Relaxed structures: SrAl2Si2

In SrAl2Si2, every Al atom was replaced by Mg, Cd or Sn. Each began in the structure of SrAl2Si2, and the atoms and the lattice relaxed within its symmetry.

SrMg2Si2 (P-3m1), relaxed in PBE (Quantum ESPRESSO):
{"group": "P-3m1", "cell": {"a": 4.465, "c": 7.572}, "sites": [["Mg", "2d", "1/3", "2/3", 0.6255], ["Si", "2d", "1/3", "2/3", 0.2623], ["Sr", "1a", 0, 0, 0]]}

SrMg2Si2 (P-3m1), relaxed in r2SCAN (our DFT code):
{"group": "P-3m1", "cell": {"a": 4.448, "c": 7.628}, "sites": [["Mg", "2d", "1/3", "2/3", 0.6235], ["Si", "2d", "1/3", "2/3", 0.2648], ["Sr", "1a", 0, 0, 0]]}

SrCd2Si2 (P-3m1), relaxed in PBE (Quantum ESPRESSO):
{"group": "P-3m1", "cell": {"a": 4.529, "c": 7.226}, "sites": [["Cd", "2d", "1/3", "2/3", 0.6522], ["Si", "2d", "1/3", "2/3", 0.2693], ["Sr", "1a", 0, 0, 0]]}

SrCd2Si2 (P-3m1), relaxed in r2SCAN (our DFT code):
{"group": "P-3m1", "cell": {"a": 4.496, "c": 7.241}, "sites": [["Cd", "2d", "1/3", "2/3", 0.6508], ["Si", "2d", "1/3", "2/3", 0.2722], ["Sr", "1a", 0, 0, 0]]}

SrSn2Si2 (P-3m1), relaxed in r2SCAN (our DFT code):
{"group": "P-3m1", "cell": {"a": 4.728, "c": 6.965}, "sites": [["Si", "2d", "1/3", "2/3", 0.2664], ["Sn", "2d", "1/3", "2/3", 0.6501], ["Sr", "1a", 0, 0, 0]]}

SrSn2Si2 (P-3m1), held on the lattice of SrAl2Si2, relaxed in PBEsol (our DFT code):
{"group": "P-3m1", "cell": {"a": 4.176, "c": 7.322}, "sites": [["Si", "2d", "1/3", "2/3", 0.2494], ["Sn", "2d", "1/3", "2/3", 0.6396], ["Sr", "1a", 0, 0, 0]]}

SrSn2Si2 (P-3m1), held on the lattice of SrAl2Si2, relaxed in PBE (Quantum ESPRESSO):
{"group": "P-3m1", "cell": {"a": 4.204, "c": 7.423}, "sites": [["Si", "2d", "1/3", "2/3", 0.2471], ["Sn", "2d", "1/3", "2/3", 0.6395], ["Sr", "1a", 0, 0, 0]]}

SrSn2Si2 (P-3m1), held on the lattice of SrAl2Si2, relaxed in r2SCAN (our DFT code):
{"group": "P-3m1", "cell": {"a": 4.19, "c": 7.442}, "sites": [["Si", "2d", "1/3", "2/3", 0.2557], ["Sn", "2d", "1/3", "2/3", 0.6397], ["Sr", "1a", 0, 0, 0]]}
